Relaxed structures: Si2N2O

Films of Si2N2O with (010) faces were cut to different thicknesses. Each has the bulk's composition, and bare surfaces. The in-plane lattice was held at the bulk's, and all atoms relaxed.

Si2N2O (Cmc21), relaxed in PBE (GPAW):
{"group": "Cmc2_1", "cell": {"a": 8.998, "b": 5.56, "c": 4.909}, "sites": [["N", "8b", 0.2184, 0.1239, 0.8841], ["O", "4a", 0, 0.2129, 0.2815], ["Si", "8b", 0.1769, 0.1507, 0.2288]]}

The (010) surface of Si2N2O (Cmc21), 5.5 Å film, relaxed in PBE (GPAW):
20
Lattice="8.9979 0 0 0 4.9089 0 0 0 17.1783" pbc="T T F"
O 0 1.54 6.521
N 1.954 4.358 6.459
N 7.044 4.358 6.459
Si 1.503 0.951 6.872
Si 7.495 0.951 6.872
O 4.499 3.747 7.507
Si 2.866 3.634 7.684
Si 6.132 3.634 7.684
N 2.421 1.949 7.906
N 6.577 1.949 7.906
N 2.421 4.403 9.273
N 6.577 4.403 9.273
Si 2.866 1.18 9.494
Si 6.132 1.18 9.494
O 4.499 1.293 9.672
Si 1.503 3.406 10.306
Si 7.495 3.406 10.306
N 1.954 1.903 10.72
N 7.044 1.903 10.72
O 0 3.994 10.658

The (010) surface of Si2N2O (Cmc21), 8.3 Å film, relaxed in PBE (GPAW):
30
Lattice="8.9979 0 0 0 4.9089 0 0 0 19.9521" pbc="T T F"
O 0 1.545 6.492
N 1.932 4.339 6.467
N 7.066 4.339 6.467
Si 1.487 0.935 6.866
Si 7.511 0.935 6.866
O 4.499 3.7 7.408
Si 2.87 3.623 7.681
Si 6.128 3.623 7.681
N 2.41 1.932 7.904
N 6.588 1.932 7.904
N 2.545 4.363 9.277
N 6.453 4.363 9.277
Si 2.895 1.151 9.423
Si 6.103 1.151 9.423
O 4.499 1.446 9.687
O 0 3.901 10.265
Si 1.604 3.605 10.529
Si 7.394 3.605 10.529
N 1.954 1.909 10.675
N 7.044 1.909 10.675
N 2.089 4.387 12.048
N 6.909 4.387 12.048
Si 1.629 1.168 12.272
Si 7.369 1.168 12.272
O 0 1.246 12.544
Si 3.012 3.39 13.087
Si 5.986 3.39 13.087
N 2.567 1.885 13.485
N 6.431 1.885 13.485
O 4.499 3.999 13.46

The (010) surface of Si2N2O (Cmc21), 11.1 Å film, relaxed in PBE (GPAW):
40
Lattice="8.9979 0 0 0 4.9089 0 0 0 22.726" pbc="T T F"
O 0 1.538 6.477
N 1.933 4.333 6.464
N 7.065 4.333 6.464
Si 1.485 0.929 6.86
Si 7.513 0.929 6.86
O 4.499 3.683 7.393
Si 2.871 3.615 7.676
Si 6.127 3.615 7.676
N 2.401 1.927 7.902
N 6.597 1.927 7.902
N 2.558 4.355 9.274
N 6.44 4.355 9.274
Si 2.902 1.141 9.411
Si 6.096 1.141 9.411
O 4.499 1.451 9.661
O 0 3.855 10.176
Si 1.603 3.601 10.518
Si 7.395 3.601 10.518
N 1.974 1.905 10.674
N 7.024 1.905 10.674
N 1.974 4.36 12.052
N 7.024 4.36 12.052
Si 1.603 1.147 12.208
Si 7.395 1.147 12.208
O 0 1.4 12.55
O 4.499 3.905 13.065
Si 2.902 3.596 13.315
Si 6.096 3.596 13.315
N 2.558 1.901 13.452
N 6.44 1.901 13.452
N 2.401 4.381 14.823
N 6.597 4.381 14.823
Si 2.871 1.161 15.05
Si 6.127 1.161 15.05
O 4.499 1.228 15.333
Si 1.485 3.383 15.866
Si 7.513 3.383 15.866
O 0 3.992 16.249
N 1.933 1.879 16.262
N 7.065 1.879 16.262
